Relaxed structures: ThB12

In ThB12, every B atom was replaced by C or Ga. Each began in the structure of ThB12, and the atoms and the lattice relaxed within its symmetry.

ThB12 (Fm-3m), relaxed in AM05 (VASP):
{"group": "Fm-3m", "cell": {"a": 7.556}, "sites": [["B", "48i", 0, 0.1686, 0.3314], ["Th", "4a", 0, 0, 0]]}

ThB12 (Fm-3m), relaxed in r2SCAN+SOC (our DFT code):
{"group": "Fm-3m", "cell": {"a": 7.597}, "sites": [["B", "48i", 0, 0.1687, 0.3313], ["Th", "4a", 0, 0, 0]]}

ThC12 (Fm-3m), unstable to distortion according to a learned potential, relaxed in PBEsol (our DFT code):
{"group": "Fm-3m", "cell": {"a": 7.228}, "sites": [["C", "48i", 0, 0.1775, 0.3225], ["Th", "4a", 0, 0, 0]]}

ThC12 (Fm-3m), unstable to distortion according to a learned potential, relaxed in AM05 (VASP):
{"group": "Fm-3m", "cell": {"a": 7.21}, "sites": [["C", "48i", 0, 0.1771, 0.3229], ["Th", "4a", 0, 0, 0]]}

ThGa12 (Fm-3m), unstable to distortion according to a learned potential, relaxed in PBEsol (our DFT code):
{"group": "Fm-3m", "cell": {"a": 10.428}, "sites": [["Ga", "48i", 0, 0.1709, 0.3291], ["Th", "4a", 0, 0, 0]]}

ThGa12 (Fm-3m), unstable to distortion according to a learned potential, relaxed in AM05 (VASP):
{"group": "Fm-3m", "cell": {"a": 10.432}, "sites": [["Ga", "48i", 0, 0.1709, 0.3291], ["Th", "4a", 0, 0, 0]]}

ThGa12 (Fm-3m), unstable to distortion according to a learned potential, relaxed in r2SCAN+SOC (our DFT code):
{"group": "Fm-3m", "cell": {"a": 10.459}, "sites": [["Ga", "48i", 0, 0.1709, 0.3291], ["Th", "4a", 0, 0, 0]]}

ThC12 (Fm-3m), held on the lattice of ThB12, relaxed in r2SCAN (our DFT code):
{"group": "Fm-3m", "cell": {"a": 7.598}, "sites": [["C", "48i", 0, 0.1815, 0.3185], ["Th", "4a", 0, 0, 0]]}

ThC12 (Fm-3m), held on the lattice of ThB12, relaxed in PBEsol (our DFT code):
{"group": "Fm-3m", "cell": {"a": 7.56}, "sites": [["C", "48i", 0, 0.1806, 0.3194], ["Th", "4a", 0, 0, 0]]}

ThC12 (Fm-3m), held on the lattice of ThB12, relaxed in AM05 (VASP):
{"group": "Fm-3m", "cell": {"a": 7.556}, "sites": [["C", "48i", 0, 0.1802, 0.3198], ["Th", "4a", 0, 0, 0]]}
